Relaxed structures: Ga4NPAs2

Films of Ga4NPAs2 with (100) faces were cut to different thicknesses. Each has the bulk's composition, and bare surfaces. Indices refer to the conventional cell of the ordered crystal (I-42m). The in-plane lattice was held at the bulk's, and all atoms relaxed.

Ga4NPAs2 (I-42m), relaxed in r2SCAN+D3(BJ):
{"group": "I-42m", "cell": {"a": 5.305, "c": 10.513}, "sites": [["As", "4d", 0, 0.5, 0.25], ["Ga", "8i", 0.2179, 0.2179, 0.6101], ["N", "2b", 0, 0, 0.5], ["P", "2a", 0, 0, 0]]}

The (100) surface of Ga4NPAs2 (I-42m), 5.3 Å film, relaxed in r2SCAN:
16
Lattice="5.3281 0 0 0 10.5605 0 0 0 17.9761" pbc="T T F"
Ga 1.047 0.795 6.585
Ga 4.281 9.765 6.585
N 2.664 0 7.317
As 4.086 3.676 7.639
As 1.242 6.884 7.639
Ga 3.261 1.458 8.572
Ga 2.067 9.103 8.572
P 2.664 5.28 8.78
P 0 0 9.196
Ga 0.597 3.823 9.405
Ga 4.731 6.738 9.405
As 1.422 1.604 10.337
As 3.906 8.957 10.337
N 0 5.28 10.659
Ga 3.711 4.485 11.391
Ga 1.617 6.075 11.391

The (100) surface of Ga4NPAs2 (I-42m), 5.3 Å film, relaxed in PBEsol:
16
Lattice="5.3211 0 0 0 10.5355 0 0 0 17.9761" pbc="T T F"
Ga 1.009 0.834 6.743
Ga 4.312 9.701 6.743
N 2.661 0 7.374
As 4.1 3.635 7.595
As 1.221 6.901 7.595
Ga 3.28 1.453 8.621
Ga 2.041 9.082 8.621
P 2.661 5.268 8.706
P 0 0 9.27
Ga 0.619 3.815 9.355
Ga 4.702 6.721 9.355
As 1.439 1.633 10.381
As 3.882 8.902 10.381
N 0 5.268 10.602
Ga 3.669 4.433 11.233
Ga 1.652 6.102 11.233

The (100) surface of Ga4NPAs2 (I-42m), 8.0 Å film, relaxed in r2SCAN:
24
Lattice="5.3281 0 0 0 10.5605 0 0 0 20.6368" pbc="T T F"
As 5.009 2.924 7.332
As 0.32 7.636 7.332
Ga 1.613 1.478 7.373
Ga 3.715 9.082 7.373
P 2.664 5.28 7.597
N 2.664 0 7.968
Ga 3.984 1.315 8.913
Ga 1.344 9.246 8.913
Ga 1.155 4.279 9.041
Ga 4.173 6.282 9.041
P 0 0 10.318
As 2.664 2.752 10.318
N 0 5.28 10.318
As 2.664 7.809 10.318
Ga 4.173 4.279 11.596
Ga 1.155 6.282 11.596
Ga 1.344 1.315 11.724
Ga 3.984 9.246 11.724
N 2.664 0 12.669
P 2.664 5.28 13.039
Ga 3.715 1.478 13.264
As 0.32 2.924 13.305
As 5.009 7.636 13.305
Ga 1.613 9.082 13.264

The (100) surface of Ga4NPAs2 (I-42m), 8.0 Å film, relaxed in PBEsol:
24
Lattice="5.3211 0 0 0 10.5355 0 0 0 20.6368" pbc="T T F"
Ga 1.605 1.53 7.426
As 4.949 2.977 7.355
As 0.372 7.558 7.355
Ga 3.716 9.005 7.426
P 2.661 5.268 7.608
N 2.661 0 7.969
Ga 3.974 1.3 8.906
Ga 1.347 9.235 8.906
Ga 1.137 4.26 9.048
Ga 4.184 6.276 9.048
P 0 0 10.318
As 2.661 2.746 10.318
N 0 5.268 10.318
As 2.661 7.79 10.318
Ga 4.184 4.26 11.589
Ga 1.137 6.276 11.589
Ga 1.347 1.3 11.731
Ga 3.974 9.235 11.731
N 2.661 0 12.668
P 2.661 5.268 13.029
Ga 3.716 1.53 13.211
Ga 1.605 9.005 13.211
As 0.372 2.977 13.281
As 4.949 7.558 13.281

The (100) surface of Ga4NPAs2 (I-42m), 10.6 Å film, relaxed in r2SCAN:
32
Lattice="5.3281 0 0 0 10.5605 0 0 0 23.2975" pbc="T T F"
As 4.987 2.907 7.308
As 0.341 7.653 7.308
Ga 1.543 1.394 7.419
Ga 3.785 9.167 7.419
P 2.664 5.28 7.579
N 2.664 0 8.051
Ga 4.025 1.335 8.983
Ga 1.149 4.245 8.983
Ga 4.179 6.316 8.983
Ga 1.303 9.225 8.983
As 2.562 2.692 10.32
N 0 5.28 10.273
As 2.766 7.868 10.32
P 0 0 10.418
Ga 4.19 4.137 11.411
Ga 1.138 6.424 11.411
Ga 1.526 1.143 11.887
Ga 3.802 9.417 11.887
P 2.664 5.28 12.879
N 2.664 0 13.025
As 5.226 2.588 12.977
As 0.102 7.973 12.977
Ga 3.813 1.035 14.315
Ga 1.361 3.945 14.315
Ga 3.967 6.616 14.315
Ga 1.515 9.525 14.315
N 0 5.28 15.247
P 0 0 15.719
Ga 4.207 3.887 15.878
Ga 1.121 6.674 15.878
As 2.323 2.373 15.99
As 3.005 8.187 15.99

The (100) surface of Ga4NPAs2 (I-42m), 10.6 Å film, relaxed in PBEsol:
32
Lattice="5.3211 0 0 0 10.5355 0 0 0 23.2975" pbc="T T F"
As 4.908 2.975 7.338
As 0.413 7.561 7.338
Ga 1.535 1.455 7.485
Ga 3.786 9.08 7.485
P 2.661 5.268 7.603
N 2.661 0 8.059
Ga 4.003 1.326 8.977
Ga 1.117 4.228 8.997
Ga 4.204 6.308 8.997
Ga 1.318 9.209 8.977
As 2.537 2.689 10.324
N 0 5.268 10.293
As 2.784 7.846 10.324
P 0 0 10.409
Ga 4.173 4.132 11.413
Ga 1.148 6.404 11.413
Ga 1.512 1.136 11.885
Ga 3.809 9.4 11.885
P 2.661 5.268 12.888
N 2.661 0 13.004
As 5.198 2.578 12.973
As 0.124 7.957 12.973
Ga 3.778 1.04 14.3
Ga 1.342 3.942 14.32
Ga 3.979 6.594 14.32
Ga 1.543 9.496 14.3
N 0 5.268 15.238
P 0 0 15.694
Ga 4.196 3.812 15.813
Ga 1.125 6.723 15.813
As 2.247 2.293 15.96
As 3.074 8.243 15.96

The (100) surface of Ga4NPAs2 (I-42m), 13.3 Å film, relaxed in r2SCAN:
40
Lattice="5.3281 0 0 0 10.5605 0 0 0 25.9582" pbc="T T F"
As 5.005 2.914 7.305
As 0.323 7.646 7.305
Ga 1.566 1.412 7.409
Ga 3.762 9.148 7.409
P 2.664 5.28 7.602
N 2.664 0 8.038
Ga 4.043 1.329 8.961
Ga 1.14 4.256 9.011
Ga 4.188 6.305 9.011
Ga 1.285 9.232 8.961
As 2.592 2.697 10.286
N 0 5.28 10.323
As 2.736 7.863 10.286
P 0 0 10.421
Ga 4.151 4.145 11.46
Ga 1.177 6.415 11.46
Ga 1.541 1.179 11.833
Ga 3.787 9.381 11.833
N 2.664 0 12.979
As 0 2.649 12.979
P 2.664 5.28 12.979
As 0 7.911 12.979
Ga 3.787 1.179 14.125
Ga 1.541 9.381 14.125
Ga 1.177 4.145 14.499
Ga 4.151 6.415 14.499
P 0 0 15.537
N 0 5.28 15.636
As 2.736 2.697 15.672
As 2.592 7.863 15.672
Ga 4.188 4.256 16.948
Ga 1.14 6.305 16.948
Ga 1.285 1.329 16.997
Ga 4.043 9.232 16.997
N 2.664 0 17.92
P 2.664 5.28 18.356
Ga 3.762 1.412 18.549
Ga 1.566 9.148 18.549
As 0.323 2.914 18.653
As 5.005 7.646 18.653

The (100) surface of Ga4NPAs2 (I-42m), 13.3 Å film, relaxed in PBEsol:
40
Lattice="5.3211 0 0 0 10.5355 0 0 0 25.9582" pbc="T T F"
As 4.957 2.96 7.337
As 0.364 7.576 7.337
Ga 1.64 1.541 7.473
Ga 3.681 8.995 7.473
P 2.661 5.268 7.637
N 2.661 0 8.027
Ga 4.043 1.296 8.944
Ga 1.278 9.239 8.944
Ga 1.105 4.238 9.037
Ga 4.216 6.297 9.037
As 2.589 2.685 10.277
As 2.732 7.851 10.277
P 0 0 10.43
N 0 5.268 10.352
Ga 4.141 4.132 11.466
Ga 1.18 6.404 11.466
Ga 1.544 1.173 11.833
Ga 3.777 9.363 11.833
N 2.661 0 12.979
As 0 2.635 12.979
P 2.661 5.268 12.979
As 0 7.9 12.979
Ga 3.777 1.173 14.125
Ga 1.544 9.363 14.125
Ga 1.18 4.132 14.492
Ga 4.141 6.404 14.492
P 0 0 15.528
N 0 5.268 15.606
As 2.732 2.685 15.681
As 2.589 7.851 15.681
Ga 4.216 4.238 16.921
Ga 1.105 6.297 16.921
Ga 1.278 1.296 17.015
Ga 4.043 9.239 17.015
N 2.661 0 17.931
P 2.661 5.268 18.321
Ga 3.681 1.541 18.485
Ga 1.64 8.995 18.485
As 0.364 2.96 18.621
As 4.957 7.576 18.621

The (100) surface of Ga4NPAs2 (I-42m), 13.3 Å film, relaxed in r2SCAN+D3(BJ):
40
Lattice="5.3049 0 0 0 10.5137 0 0 0 25.9582" pbc="T T F"
As 4.97 2.911 7.316
As 0.335 7.603 7.316
Ga 1.556 1.412 7.417
Ga 3.749 9.102 7.417
P 2.652 5.257 7.612
N 2.652 0 8.052
Ga 4.023 1.322 8.971
Ga 1.132 4.234 9.02
Ga 4.173 6.28 9.02
Ga 1.282 9.192 8.971
As 2.579 2.686 10.295
N 0 5.257 10.331
As 2.726 7.828 10.295
P 0 0 10.43
Ga 4.132 4.128 11.465
Ga 1.173 6.386 11.465
Ga 1.534 1.173 11.837
Ga 3.771 9.34 11.837
N 2.652 0 12.979
As 0 2.638 12.979
P 2.652 5.257 12.979
As 0 7.876 12.979
Ga 3.771 1.173 14.121
Ga 1.534 9.34 14.121
Ga 1.173 4.128 14.493
Ga 4.132 6.386 14.493
P 0 0 15.528
N 0 5.257 15.628
As 2.726 2.686 15.663
As 2.579 7.828 15.663
Ga 4.173 4.234 16.938
Ga 1.132 6.28 16.938
Ga 1.282 1.322 16.987
Ga 4.023 9.192 16.987
N 2.652 0 17.906
P 2.652 5.257 18.346
Ga 3.749 1.412 18.541
Ga 1.556 9.102 18.541
As 0.335 2.911 18.642
As 4.97 7.603 18.642
